Relaxed structures: LaYAl2O6

In LaYAl2O6, every La atom was replaced by Sc, Ti or Lu. Each began in the structure of LaYAl2O6, and the atoms and the lattice relaxed within its symmetry.

ScYAl2O6 (P4/mmm), unstable to distortion according to a learned potential, relaxed in PBE (VASP):
{"group": "P4/mmm", "cell": {"a": 5.204, "c": 3.679}, "sites": [["Al", "2f", 0, 0.5, 0], ["O", "2e", 0, 0.5, 0.5], ["O", "4j", 0.2522, 0.2522, 0], ["Sc", "1d", 0.5, 0.5, 0.5], ["Y", "1b", 0, 0, 0.5]]}

TiYAl2O6 (P4/mmm), spin-polarized, unstable to distortion according to a learned potential, relaxed in PBE (VASP):
{"group": "P4/mmm", "cell": {"a": 5.193, "c": 3.67}, "sites": [["Al", "2f", 0, 0.5, 0], ["O", "2e", 0, 0.5, 0.5], ["O", "4j", 0.2528, 0.2528, 0], ["Ti", "1d", 0.5, 0.5, 0.5], ["Y", "1b", 0, 0, 0.5]]}

LuYAl2O6 (P4/mmm), unstable to distortion according to a learned potential, relaxed in PBE (VASP):
{"group": "P4/mmm", "cell": {"a": 5.225, "c": 3.694}, "sites": [["Al", "2f", 0, 0.5, 0], ["Lu", "1d", 0.5, 0.5, 0.5], ["O", "2e", 0, 0.5, 0.5], ["O", "4j", 0.2518, 0.2518, 0], ["Y", "1b", 0, 0, 0.5]]}

LuYAl2O6 (P4/mmm), held on the lattice of LaYAl2O6, relaxed in PBE (VASP):
{"group": "P4/mmm", "cell": {"a": 5.325, "c": 3.756}, "sites": [["Al", "2f", 0, 0.5, 0], ["Lu", "1d", 0.5, 0.5, 0.5], ["O", "2e", 0, 0.5, 0.5], ["O", "4j", 0.2517, 0.2517, 0], ["Y", "1b", 0, 0, 0.5]]}
